Monoclinic Li3Al2GaS6 from first principles

This crystal was modelled from AgAlS2 (R3m) by replacing Ag by Li, then replacing 33.3% of the Al by Ga in an ordered pattern.

PBEsol: plane-wave DFT (GPAW), gave the structure
HSE06: hybrid DFT (VASP), relaxed for itself
SevenNet-l3i5: machine-learned potential, relaxed for itself
r2SCAN: meta-GGA DFT (GPAW), relaxed for itself

Computing times, on virtual CPUs of a shared Intel Xeon server
Method | k-points | One run
PBEsol (GPAW) | 5×5×4 | 82 s on 2 CPUs
r2SCAN (GPAW) | 5×5×4 | 2.8 min on 2 CPUs
HSE06 (VASP) | 3×3×3 | not given
r2SCAN0 (VASP) | 3×3×3 | not given
RPA@r2SCAN (VASP) | n/a | not given
SevenNet-l3i5 | n/a | under 1 s on 1 CPU
One run is the wall time to compute the 12-atom cell from scratch, at fixed geometry with those k-points, plus any analysis of its bands, orbitals and charges, which differs between methods. Semilocal runs correct the energies, forces and stresses of HSE06 (VASP) and r2SCAN0 (VASP) for a coarse k-mesh, and a single run's time leaves them out. The RPA's time for a cell covers about twenty starts of its program, on the primitive cell and several k-meshes, which count as one run.

The formation energy's elemental references include the S8 molecule. The HSE06 k-mesh is coarse, which can put its gap about 0.05 eV off.

The crystal is monoclinic, Cm (No. 8), with a = 6.104 Å, b = 10.567 Å, c = 6.795 Å, β = 107.6°. Its sites are Ga 2a (0.509, 0, 0.525); Al 4b (0.012, 0.1663, 0.539); S 4b (0.256, 0.3312, 0.760), 2a (0.249, 0, 0.761), 4b (0.277, 0.1700, 0.345), 2a (0.787, 0, 0.342); Li 4b (0.160, 0.1667, 0.978), 2a (0.657, 0, 0.969).

At 0 K, PBEsol finds no imaginary vibration at the zone centre. The RPA's numerical error is about 5 meV per atom in a crystal with a clear gap and 15 in one without, or at times three times that, so it doesn't resolve smaller differences. In RPA@r2SCAN (VASP), at the PBEsol geometry and so with some strain energy, this crystal's formation energy from the elements is −1.382 eV/atom, and its energy of mixing from LiAlS2 and LiGaS2 in the R3m structure is 2.3 meV/atom.

Property | PBEsol | HSE06 | SevenNet-l3i5 | r2SCAN
Band gap (eV) | 1.72 | 2.78 | n/a | 2.23
Formation energy (eV/atom) | −1.132 | −1.191 | −1.088 | −1.264
Volume per atom (Å³) | 17.41 | 17.30 | 17.90 | 17.56
Bulk modulus (GPa) | 63 | n/a | 58 | 64
Shear modulus (GPa) | 15 | n/a | 16 | 20
Debye temperature from elasticity (K) | 309 | n/a | 317 | 351

In PBEsol the gap is indirect; the valence edge is mainly S p.